Relaxed structures: Li2HgSiS2Se2

In Li2HgSiS2Se2, every Si atom was replaced by Ge or Sn. Each began in the structure of Li2HgSiS2Se2, and the atoms and the lattice relaxed within its symmetry.

Li2HgSiS2Se2 (Fmm2), relaxed in HSE06 (our DFT code):
{"group": "Fmm2", "cell": {"a": 7.876, "b": 8.04, "c": 11.258}, "sites": [["Hg", "4a", 0, 0, 0.2424], ["Li", "8b", 0.25, 0.25, 0.4993], ["S", "8d", 0.2159, 0, 0.6162], ["Se", "8c", 0, 0.2173, 0.8601], ["Si", "4a", 0, 0, 0.7301]]}

Li2HgSiS2Se2 (Fmm2), relaxed in LDA (GPAW):
{"group": "Fmm2", "cell": {"a": 7.731, "b": 7.931, "c": 11.041}, "sites": [["Hg", "4a", 0, 0, 0.2385], ["Li", "8b", 0.25, 0.25, 0.4998], ["S", "8d", 0.2177, 0, 0.6139], ["Se", "8c", 0, 0.2201, 0.863], ["Si", "4a", 0, 0, 0.7321]]}

Li2HgSiS2Se2 (Fmm2), relaxed in BEEF-vdW (VASP):
{"group": "Fmm2", "cell": {"a": 8.09, "b": 8.194, "c": 11.121}, "sites": [["Hg", "4a", 0, 0, 0.2474], ["Li", "8b", 0.25, 0.25, 0.4993], ["S", "8d", 0.2123, 0, 0.6125], ["Se", "8c", 0, 0.2128, 0.8632], ["Si", "4a", 0, 0, 0.7265]]}

Li2HgSiS2Se2 (Fmm2), relaxed in revTPSS (VASP):
{"group": "Fmm2", "cell": {"a": 7.925, "b": 8.086, "c": 11.212}, "sites": [["Hg", "4a", 0, 0, 0.2452], ["Li", "8b", 0.25, 0.25, 0.4993], ["S", "8d", 0.2154, 0, 0.6146], ["Se", "8c", 0, 0.2153, 0.8611], ["Si", "4a", 0, 0, 0.7287]]}

Li2HgSiS2Se2 (Fmm2), relaxed in B1WC (VASP):
{"group": "Fmm2", "cell": {"a": 7.776, "b": 7.973, "c": 11.193}, "sites": [["Hg", "4a", 0, 0, 0.2405], ["Li", "8b", 0.25, 0.25, 0.4995], ["S", "8d", 0.2168, 0, 0.6157], ["Se", "8c", 0, 0.2184, 0.8609], ["Si", "4a", 0, 0, 0.7311]]}

Li2HgGeS2Se2 (Fmm2), relaxed in PBEsol (our DFT code):
{"group": "Fmm2", "cell": {"a": 7.894, "b": 8.09, "c": 11.242}, "sites": [["Ge", "4a", 0, 0, 0.7343], ["Hg", "4a", 0, 0, 0.2354], ["Li", "8b", 0.25, 0.25, 0.0005], ["S", "8d", 0.2234, 0, 0.6115], ["Se", "8c", 0, 0.228, 0.8651]]}

Li2HgGeS2Se2 (Fmm2), relaxed in r2SCAN (our DFT code):
{"group": "Fmm2", "cell": {"a": 7.974, "b": 8.143, "c": 11.294}, "sites": [["Ge", "4a", 0, 0, 0.733], ["Hg", "4a", 0, 0, 0.2381], ["Li", "8b", 0.25, 0.25, 0.4997], ["S", "8d", 0.2218, 0, 0.6125], ["Se", "8c", 0, 0.2252, 0.8642]]}

Li2HgGeS2Se2 (Fmm2), relaxed in LDA (GPAW):
{"group": "Fmm2", "cell": {"a": 7.824, "b": 8.018, "c": 11.079}, "sites": [["Ge", "4a", 0, 0, 0.7352], ["Hg", "4a", 0, 0, 0.2341], ["Li", "8b", 0.25, 0.25, 0.0004], ["S", "8d", 0.2237, 0, 0.6104], ["Se", "8c", 0, 0.2291, 0.8665]]}

Li2HgGeS2Se2 (Fmm2), relaxed in BEEF-vdW (VASP):
{"group": "Fmm2", "cell": {"a": 8.153, "b": 8.295, "c": 11.263}, "sites": [["Ge", "4a", 0, 0, 0.7308], ["Hg", "4a", 0, 0, 0.2404], ["Li", "8b", 0.25, 0.25, 0.0006], ["S", "8d", 0.2198, 0, 0.6091], ["Se", "8c", 0, 0.2231, 0.8666]]}

Li2HgGeS2Se2 (Fmm2), relaxed in revTPSS (VASP):
{"group": "Fmm2", "cell": {"a": 8.015, "b": 8.182, "c": 11.308}, "sites": [["Ge", "4a", 0, 0, 0.7328], ["Hg", "4a", 0, 0, 0.2388], ["Li", "8b", 0.25, 0.25, 0], ["S", "8d", 0.2224, 0, 0.6113], ["Se", "8c", 0, 0.2255, 0.8648]]}

Li2HgSnS2Se2 (Fmm2), relaxed in PBEsol (our DFT code):
{"group": "Fmm2", "cell": {"a": 8.08, "b": 8.256, "c": 11.471}, "sites": [["Hg", "4a", 0, 0, 0.2311], ["Li", "8b", 0.25, 0.25, 0.0004], ["S", "8d", 0.2363, 0, 0.6066], ["Se", "8c", 0, 0.2441, 0.8707], ["Sn", "4a", 0, 0, 0.7375]]}

Li2HgSnS2Se2 (Fmm2), relaxed in r2SCAN (our DFT code):
{"group": "Fmm2", "cell": {"a": 8.15, "b": 8.299, "c": 11.579}, "sites": [["Hg", "4a", 0, 0, 0.2329], ["Li", "8b", 0.25, 0.25, 0.4996], ["S", "8d", 0.2349, 0, 0.608], ["Se", "8c", 0, 0.2413, 0.8697], ["Sn", "4a", 0, 0, 0.7364]]}

Li2HgSnS2Se2 (Fmm2), relaxed in LDA (GPAW):
{"group": "Fmm2", "cell": {"a": 8.008, "b": 8.182, "c": 11.28}, "sites": [["Hg", "4a", 0, 0, 0.2308], ["Li", "8b", 0.25, 0.25, 0.0002], ["S", "8d", 0.2362, 0, 0.6054], ["Se", "8c", 0, 0.2443, 0.872], ["Sn", "4a", 0, 0, 0.7377]]}

Li2HgSnS2Se2 (Fmm2), relaxed in BEEF-vdW (VASP):
{"group": "Fmm2", "cell": {"a": 8.304, "b": 8.438, "c": 11.604}, "sites": [["Hg", "4a", 0, 0, 0.2344], ["Li", "8b", 0.25, 0.25, 0.0002], ["S", "8d", 0.2332, 0, 0.605], ["Se", "8c", 0, 0.2392, 0.8721], ["Sn", "4a", 0, 0, 0.7349]]}

Li2HgSnS2Se2 (Fmm2), relaxed in revTPSS (VASP):
{"group": "Fmm2", "cell": {"a": 8.179, "b": 8.33, "c": 11.586}, "sites": [["Hg", "4a", 0, 0, 0.2336], ["Li", "8b", 0.25, 0.25, 0.4999], ["S", "8d", 0.2348, 0, 0.6071], ["Se", "8c", 0, 0.241, 0.87], ["Sn", "4a", 0, 0, 0.7362]]}

Li2HgSnS2Se2 (Fmm2), relaxed in B1WC (VASP):
{"group": "Fmm2", "cell": {"a": 8.046, "b": 8.221, "c": 11.495}, "sites": [["Hg", "4a", 0, 0, 0.2321], ["Li", "8b", 0.25, 0.25, 0.4999], ["S", "8d", 0.2356, 0, 0.6078], ["Se", "8c", 0, 0.2426, 0.8697], ["Sn", "4a", 0, 0, 0.7369]]}

Li2HgGeS2Se2 (Fmm2), held on the lattice of Li2HgSiS2Se2, relaxed in HSE06 (our DFT code):
{"group": "Fmm2", "cell": {"a": 7.876, "b": 8.04, "c": 11.26}, "sites": [["Ge", "4a", 0, 0, 0.7337], ["Hg", "4a", 0, 0, 0.2366], ["Li", "8b", 0.25, 0.25, 0.4998], ["S", "8d", 0.2226, 0, 0.6121], ["Se", "8c", 0, 0.2266, 0.8649]]}

Li2HgGeS2Se2 (Fmm2), held on the lattice of Li2HgSiS2Se2, relaxed in PBEsol (our DFT code):
{"group": "Fmm2", "cell": {"a": 7.804, "b": 8.0, "c": 11.188}, "sites": [["Ge", "4a", 0, 0, 0.7349], ["Hg", "4a", 0, 0, 0.2343], ["Li", "8b", 0.25, 0.25, 0.0005], ["S", "8d", 0.2236, 0, 0.6105], ["Se", "8c", 0, 0.2288, 0.8663]]}

Li2HgGeS2Se2 (Fmm2), held on the lattice of Li2HgSiS2Se2, relaxed in r2SCAN (our DFT code):
{"group": "Fmm2", "cell": {"a": 7.901, "b": 8.062, "c": 11.199}, "sites": [["Ge", "4a", 0, 0, 0.7337], ["Hg", "4a", 0, 0, 0.2366], ["Li", "8b", 0.25, 0.25, 0.4998], ["S", "8d", 0.2219, 0, 0.6114], ["Se", "8c", 0, 0.2261, 0.8656]]}

Li2HgGeS2Se2 (Fmm2), held on the lattice of Li2HgSiS2Se2, relaxed in LDA (GPAW):
{"group": "Fmm2", "cell": {"a": 7.731, "b": 7.931, "c": 11.042}, "sites": [["Ge", "4a", 0, 0, 0.7357], ["Hg", "4a", 0, 0, 0.2332], ["Li", "8b", 0.25, 0.25, 0.0005], ["S", "8d", 0.2238, 0, 0.6094], ["Se", "8c", 0, 0.2298, 0.8676]]}

Li2HgGeS2Se2 (Fmm2), held on the lattice of Li2HgSiS2Se2, relaxed in BEEF-vdW (VASP):
{"group": "Fmm2", "cell": {"a": 8.093, "b": 8.194, "c": 11.117}, "sites": [["Ge", "4a", 0, 0, 0.7317], ["Hg", "4a", 0, 0, 0.2382], ["Li", "8b", 0.25, 0.25, 0.0003], ["S", "8d", 0.2201, 0, 0.6081], ["Se", "8c", 0, 0.2243, 0.8686]]}

Li2HgGeS2Se2 (Fmm2), held on the lattice of Li2HgSiS2Se2, relaxed in revTPSS (VASP):
{"group": "Fmm2", "cell": {"a": 7.926, "b": 8.086, "c": 11.211}, "sites": [["Ge", "4a", 0, 0, 0.7336], ["Hg", "4a", 0, 0, 0.2371], ["Li", "8b", 0.25, 0.25, 0.0001], ["S", "8d", 0.2227, 0, 0.61], ["Se", "8c", 0, 0.2265, 0.8665]]}
